BaLa2MnO5 (I4/mcm)

The starting structure is that of BaLa2ZnO5 (I4/mcm), with Zn replaced by Mn.

VASP relaxed the atoms and the lattice in PBE+U, with PBE PAW potentials (O, Mn_pv, Ba_sv_GW, La), a 520 eV cutoff, Gaussian smearing of 0.05 eV, U = 3.9 eV on Mn d and 5×5×5 k-points along the computed cell's own vectors. r2SCAN was run once at that geometry, with no U, from the same starting spins. The spins are collinear and spin–orbit coupling is left out, so no moment has an orbital part. An atom's moment is the part within a sphere round it, so the atoms' moments needn't add up to the cell's. In a test, such moments on V to Ni lay typically 0.2 to 0.4 μB from measured ordered moments. In a test, a search of spin orders like the one below ended with antiparallel spins for three in four known antiferromagnets, and with parallel ones for seven in eight ferromagnets.

Computing times, on virtual CPUs of a shared server
Method | k-points | Work | Runs | Total CPU time
PBE+U (VASP) | 5×5×5 | 1 cell of 18 atoms, relaxed | 5 | 3.4 h
r2SCAN (VASP) | 5×5×5 | 1 cell of 18 atoms, fixed geometry | 1 | 81 min
A total includes any relaxation, mostly from another method's geometry, and further runs for band edges, spin states, other properties or references, whose cells and meshes can differ.

The PBE+U formation energy is against the pure elements, each relaxed by the same method but with no U on Mn. It includes the fitted corrections of Wang et al. (2021) that the Materials Project uses: −0.687 eV for each O and −1.668 eV for each Mn. In a test on known compounds, such values lay typically 0.05 eV per atom from measured enthalpies, and over 0.18 in one case of ten. It doesn't show whether the crystal is stable against other compounds.

Net spin moment of the 18-atom cell: PBE+U gives 0.00 μB, r2SCAN gives 0.00 μB
Formation energy: PBE+U gives −3.219 eV/atom
Volume: PBE+U gives 16.04 Å³ per atom

In PBE+U the state given has antiparallel spins that cancel, and a gap at the computed k-points. Its spins started with sizes of 5 μB on Mn. The crystal was first relaxed from a start with parallel spins, and one other pattern of signs was then tried at that geometry. That lay 10 meV per atom of Mn below the first state, so it was relaxed in its turn and is the one given. The first had parallel spins, with a net moment of 10.00 μB for this cell. So small a difference leaves the true order open. The relaxation kept the symmetry of the atoms and their starting spins. Any distortions of under 0.02 Å were then averaged out.

The crystal is tetragonal (I4/mcm). Its 18-atom cell in extended XYZ format, in Å:
18
Lattice="-3.4781 3.4781 5.9659 3.4781 -3.4781 5.9659 3.4781 3.4781 -5.9659" pbc="T T T"
O 4.511 1.033 1.568
O 4.511 1.033 -1.568
O -1.033 2.445 4.398
O 1.033 2.445 -1.568
O 2.445 1.033 4.398
O 2.445 1.033 7.533
O 1.033 2.445 1.568
O -1.033 2.445 7.533
O 0 0 0
O 0 0 5.966
Mn 3.478 0 2.983
Mn 0 3.478 2.983
Ba 0 0 8.949
Ba 0 0 2.983
La 2.252 -1.226 5.966
La 1.226 2.252 5.966
La 2.252 1.226 0
La 1.226 4.704 0

Spin moments in μB, in the same order of atoms:
PBE+U: 0.03 −0.03 −0.03 0.03 0.03 −0.03 −0.03 0.03 0.00 0.00 4.45 −4.45 0.00 0.00 0.00 0.00 0.00 0.00
r2SCAN: 0.05 −0.05 −0.05 0.05 0.05 −0.05 −0.05 0.05 0.00 0.00 4.30 −4.30 0.00 0.00 0.00 0.00 0.00 0.00